Orthorhombic Cd3MnSe4 from first principles

Cd3MnSe4 was built from Cd3MnTe4 (Pmm2) by replacing Te by Se.

How was it computed?
Structure relaxed by r2SCAN in our DFT code. Also run on that structure: the hybrid HSE06 (our DFT code). Relaxed separately: PBEsol (our DFT code).

Computing times, on virtual CPUs of a shared Intel Xeon (Granite Rapids) server
Method | k-points | One run
r2SCAN (our DFT code) | 3×4×4 | 2 min on 16 CPUs
r2SCAN (VASP) | 3×4×4 | not given
PBEsol (our DFT code) | 3×4×4 | 2 min on 6 CPUs
r2SCAN+rVV10 (our DFT code) | 3×4×4 | 3.1 min on 4 CPUs
HSE06 (our DFT code) | 2×2×2 | 4.6 min on 6 CPUs
One run is the wall time to compute the 16-atom cell from scratch, at fixed geometry with those k-points, plus any analysis of its bands, orbitals and charges, which differs between methods.

The formation energy's elemental references include antiferromagnetic fcc Mn. Bulk Cd3MnSe4 was computed with one antiparallel order, which can lower its symmetry. At its relaxed geometry under PBEsol, the parallel order ends about 70 meV per magnetic atom higher, and no other order was tried.

What does the calculation predict?
Band gap (eV): r2SCAN gives 1.22, HSE06 gives 1.79, PBEsol gives 0.56
Formation energy (eV/atom): r2SCAN gives −0.808, PBEsol gives −0.490
Volume per atom (Å³): r2SCAN gives 27.86, PBEsol gives 26.89
Harmonic-mean electron mass (m_e): r2SCAN gives 0.141, PBEsol gives 0.099

In r2SCAN the gap is direct; the valence edge is mainly Se p; the conduction edge is mainly Cd s and Se s.

What is known of its stability?
At 0 K, the machine-learned potential MACE-MPA-0 finds no imaginary vibration at the zone centre.

Where are the atoms?
The crystal is orthorhombic (Pmm2). Its 16-atom cell in extended XYZ format, in Å:
16
Lattice="0 -8.5866 0 -4.2867 0 -6.0554 4.2867 0 -6.0554" pbc="T T T"
Mn -2.143 -4.293 -3.043
Mn 2.143 -4.293 -3.043
Cd 0 -6.392 -6.054
Cd 2.143 0 -9.069
Cd 0 -2.194 -6.054
Cd 0 -6.392 -12.109
Cd -2.143 0 -9.069
Cd 0 -2.194 -12.109
Se 2.143 -6.36 -7.617
Se 0 0 -10.626
Se 2.143 -2.226 -7.617
Se 0 -4.293 -10.475
Se -2.143 -6.36 -7.617
Se 0 0 -4.57
Se -2.143 -2.226 -7.617
Se 0 -4.293 -4.419